MgAg2V2F14 (C2/m)

The starting structure is that of Zr2Ag2ZnF14 (C2/m), with Zr replaced by V, and Zn replaced by Mg.

VASP relaxed the atoms and the lattice in PBE+U, with PBE PAW potentials (F, Mg, V_pv, Ag), a 520 eV cutoff, Gaussian smearing of 0.05 eV, U = 3.25 eV on V d and 4×4×3 k-points along the computed cell's own vectors. r2SCAN was run once at that geometry, with no U, from the same starting spins. The spins are collinear and spin–orbit coupling is left out, so no moment has an orbital part. An atom's moment is the part within a sphere round it, so the atoms' moments needn't add up to the cell's. In a test, such moments on V to Ni lay typically 0.2 to 0.4 μB from measured ordered moments. In a test, a search of spin orders like the one below ended with antiparallel spins for three in four known antiferromagnets, and with parallel ones for seven in eight ferromagnets.

Computing times, on virtual CPUs of a shared server
Method | k-points | Work | Runs | Total CPU time
PBE+U (VASP) | 4×4×3 | 1 cell of 19 atoms, relaxed | 8 | 2.6 h
r2SCAN (VASP) | 4×4×3 | 1 cell of 19 atoms, fixed geometry | 1 | 93 min
A total includes any relaxation, mostly from another method's geometry, and further runs for band edges, spin states, other properties or references, whose cells and meshes can differ.

The PBE+U formation energy is against the pure elements, each relaxed by the same method but with no U on V. It includes the fitted corrections of Wang et al. (2021) that the Materials Project uses: −0.462 eV for each F and −1.700 eV for each V. In a test on known compounds, such values lay typically 0.05 eV per atom from measured enthalpies, and over 0.18 in one case of ten. It doesn't show whether the crystal is stable against other compounds.

Property | Method and value
Net spin moment of the 19-atom cell | PBE+U gives 0.00 μB, r2SCAN gives 0.00 μB
Formation energy | PBE+U gives −2.615 eV/atom
Volume | PBE+U gives 13.56 Å³ per atom

In PBE+U the state given has antiparallel spins that cancel, and a gap at the computed k-points. Its spins started with sizes of 3 μB on V. The crystal was first relaxed from a start with parallel spins, and one other pattern of signs was then tried at that geometry. That lay 4 meV per atom of V below the first state, so it was relaxed in its turn and is the one given. The first had parallel spins, with a net moment of 2.00 μB for this cell. So small a difference leaves the true order open. The relaxation kept the symmetry of the atoms and their starting spins. Any distortions of under 0.02 Å were then averaged out.

The crystal is monoclinic (C2/m). Its 19-atom cell in POSCAR format:
MgAg2V2F14
1.0
4.4041 -3.2353 0.0113
4.4041 3.2353 0.0113
-0.1294 0 9.0395
F Mg V Ag
14 1 2 2
Direct
0 0 0
0.1988 0.6269 0.8592
0.6269 0.1988 0.8592
0.6949 0.6949 0.8877
0.0836 0.0836 0.7159
0.9859 0.6389 0.6321
0.6389 0.9859 0.6321
0.5 0.5 0.5
0.3611 0.0141 0.3679
0.0141 0.3611 0.3679
0.9164 0.9164 0.2841
0.3051 0.3051 0.1123
0.3731 0.8012 0.1408
0.8012 0.3731 0.1408
0.5 0.5 0
0.8905 0.8905 0.8025
0.1095 0.1095 0.1975
0.3043 0.3043 0.6168
0.6957 0.6957 0.3832

Spin moments in μB, in the same order of atoms:
PBE+U: 0.00 −0.02 −0.02 0.01 0.02 0.02 0.02 0.00 −0.02 −0.02 −0.02 −0.01 0.02 0.02 0.00 1.02 −1.02 0.16 −0.16
r2SCAN: 0.00 −0.02 −0.02 0.01 0.01 −0.01 −0.01 0.00 0.01 0.01 −0.01 −0.01 0.02 0.02 0.00 0.94 −0.94 −0.02 0.02